Ca2Ge2Te3Se (Pm)

This crystal was derived from CaGeTe2 (R-3m) by replacing 25% of the Te by Se in an ordered pattern.

Method
Structure relaxed by r2SCAN in our DFT code. Also run on that structure: the hybrid HSE06 (VASP). Relaxed separately: PBEsol (our DFT code).

Computing times, on virtual CPUs of a shared AMD EPYC server
Method | k-points | One run
r2SCAN (our DFT code) | 6×4×4 | 95 s on 1 CPU
PBEsol (our DFT code) | 6×4×4 | 65 s on 1 CPU
GLLB-SC (GPAW) | 6×4×4 | not given
rMGGAC (VASP) | 6×4×4 | not given
HSE06 (VASP) | 3×2×2 | not given
DD-r2SCANH (VASP) | 3×2×2 | not given
One run is the wall time to compute the 8-atom cell from scratch, at fixed geometry with those k-points, plus any analysis of its bands, orbitals and charges, which differs between methods. One run of DD-r2SCANH (VASP) leaves out the run for its permittivity.

Spin-orbit coupling is left out of the properties listed below, though the crystal holds Te. A review of the runs doubts the band gap from rMGGAC (VASP), as the run may have ended in a false, metastable or unconverged electronic or spin state.

Structure
The crystal is monoclinic (Pm). Its primitive cell in extended XYZ format, in Å:
8
Lattice="-2.157 -3.7361 0 -6.4672 3.7338 -0.0101 2.1474 -1.2398 -7.1178" pbc="T T T"
Ca -6.374 3.68 -0.069
Ca -4.394 0.046 -0.158
Ge -0.021 -2.479 -3.571
Ge -2.197 1.269 -3.508
Se -4.294 2.479 -1.807
Te -2.152 -1.248 -1.872
Te 0.002 -0.001 -5.199
Te -4.31 -0.002 -5.21

Properties
Band gap (eV): r2SCAN gives 1.73, HSE06 gives 2.03, PBEsol gives 1.43
Formation energy (eV/atom): r2SCAN gives −0.944, PBEsol gives −0.865
Volume per atom (Å³): r2SCAN gives 28.68, PBEsol gives 27.53
Bulk modulus (GPa): PBEsol gives 48
Harmonic-mean electron mass (m_e): r2SCAN gives 0.243, PBEsol gives 0.191

In r2SCAN the gap is direct in this ordered cell; the valence edge is mainly Te p and Ge s; the conduction edge is mainly Ge p.

Stability
At 0 K, r2SCAN finds it unstable, with imaginary vibration at the zone centre (down to 35i cm⁻¹), though PBEsol finds no imaginary vibration at the zone centre. Its r2SCAN energy of mixing from CaGeTe2 and CaGeSe2 in the R-3m structure is +13 meV/atom.